Relaxed structures: OsFeNi6

Biaxial strain was applied to OsFeNi6 in the (001) plane. Positive strain is tensile. Indices refer to the conventional cell of the ordered crystal (C2/m). On the tetragonal axes of the simpler crystal in which Fe and Os aren't told apart, (001) is of the type {101}. The atoms and the rest of the lattice relaxed, so that the only stress is the imposed one.

OsFeNi6 (C2/m), -3% biaxial strain in the (001) plane, spin-polarized, relaxed in PBE:
{"group": "C2/m", "cell": {"a": 7.808, "b": 3.447, "c": 7.306, "beta": 115.84}, "sites": [["Fe", "2c", 0, 0, 0.5], ["Ni", "4i", 0.0028, 0.5, 0.2516], ["Ni", "4i", 0.2467, 0, 0.8735], ["Ni", "4i", 0.2487, 0.5, 0.6242], ["Os", "2a", 0, 0, 0]]}

OsFeNi6 (C2/m), -1.5% biaxial strain in the (001) plane, spin-polarized, relaxed in PBE:
{"group": "C2/m", "cell": {"a": 7.928, "b": 3.5, "c": 7.213, "beta": 116.13}, "sites": [["Fe", "2c", 0, 0, 0.5], ["Ni", "4i", 0.0025, 0.5, 0.2513], ["Ni", "4i", 0.2476, 0, 0.8744], ["Ni", "4i", 0.249, 0.5, 0.6242], ["Os", "2a", 0, 0, 0]]}

OsFeNi6 (C2/m), +1.5% biaxial strain in the (001) plane, spin-polarized, relaxed in PBE:
{"group": "C2/m", "cell": {"a": 8.17, "b": 3.607, "c": 7.015, "beta": 116.27}, "sites": [["Fe", "2c", 0, 0, 0.5], ["Ni", "4i", 0.0024, 0.5, 0.2513], ["Ni", "4i", 0.2495, 0, 0.8757], ["Ni", "4i", 0.2498, 0.5, 0.6243], ["Os", "2a", 0, 0, 0]]}

OsFeNi6 (C2/m), +3% biaxial strain in the (001) plane, spin-polarized, relaxed in PBE:
{"group": "C2/m", "cell": {"a": 8.291, "b": 3.66, "c": 6.904, "beta": 116.16}, "sites": [["Fe", "2c", 0, 0, 0.5], ["Ni", "4i", 0.0027, 0.5, 0.2516], ["Ni", "4i", 0.2496, 0.5, 0.1238], ["Ni", "4i", 0.2496, 0, 0.3754], ["Os", "2a", 0, 0, 0]]}

OsFeNi6 (C2/m), +3% biaxial strain in the (001) plane, other dimensions held, spin-polarized, relaxed in PBE:
{"group": "C2/m", "cell": {"a": 8.29, "b": 3.66, "c": 7.16, "beta": 116.96}, "sites": [["Fe", "2c", 0, 0, 0.5], ["Ni", "4i", 0.0036, 0.5, 0.2491], ["Ni", "4i", 0.2492, 0, 0.8766], ["Ni", "4i", 0.2497, 0.5, 0.6252], ["Os", "2a", 0, 0, 0]]}
